Crystal record: Cu2Ge2SSe3 (Cmmm)

Cu2Ge2SSe3 was derived from Sn2Ge2SSe3 (Cmmm; itself made from GeSe by substitution) by replacing Sn by Cu.

How was it computed?
We optimised the atoms and lattice with plane-wave r2SCAN in VASP, keeping the symmetry. For comparison we relaxed it with PBEsol (VASP) and the machine-learned potential PET-OMat-S.

Computing times, on virtual CPUs of a shared Intel Xeon server
Method | k-points | One run
r2SCAN (VASP) | 6×6×10 | not given
r2SCAN (GPAW) | 6×6×10 | 4.7 min on 6 CPUs
PBEsol (VASP) | 6×6×10 | not given
HSE06 (VASP) | 3×3×5 | not given
HSE03 (VASP) | 3×3×5 | not given
PET-OMat-S | n/a | under 1 s on 1 CPU
One run is the wall time to compute the 8-atom cell from scratch, at fixed geometry with those k-points, plus any analysis of its bands, orbitals and charges, which differs between methods.

A machine-learned potential finds that this structure, once disturbed, distorts and gains at least 35 meV per atom. The formation energy's elemental references include the S8 molecule. The density of states is a broadened average over interpolated bands, and can be 20% or more from the value at the Fermi level itself.

Where are the atoms?
The crystal is orthorhombic (Cmmm). Its primitive cell in fractional coordinates:
a, b, c = 6.395, 6.395, 3.771 Å; α, β, γ = 90°, 90°, 107.74°
S 0 0 0
Ge 0.7563 0.2437 0
Ge 0.2437 0.7563 0
Se 0.5 0.5 0
Se 0 0.5 0.5
Se 0.5 0 0.5
Cu 0.2446 0.2446 0.5
Cu 0.7554 0.7554 0.5

What is known of its stability?
At 0 K, PET-OMat-S finds it unstable, with imaginary vibration at the zone centre (down to 116i cm⁻¹).

What does the calculation predict?
Property | r2SCAN | PBEsol | PET-OMat-S
Formation energy (eV/atom) | −0.105 | −0.129 | −0.094
Volume per atom (Å³) | 18.36 | 17.85 | 18.78
Bulk modulus (GPa) | n/a | n/a | 74
Density of states at E_F (states/eV per atom) | 0.50 | 0.49 | n/a

It has no band gap in r2SCAN, and the states at the Fermi level are mainly Cu d and Se p.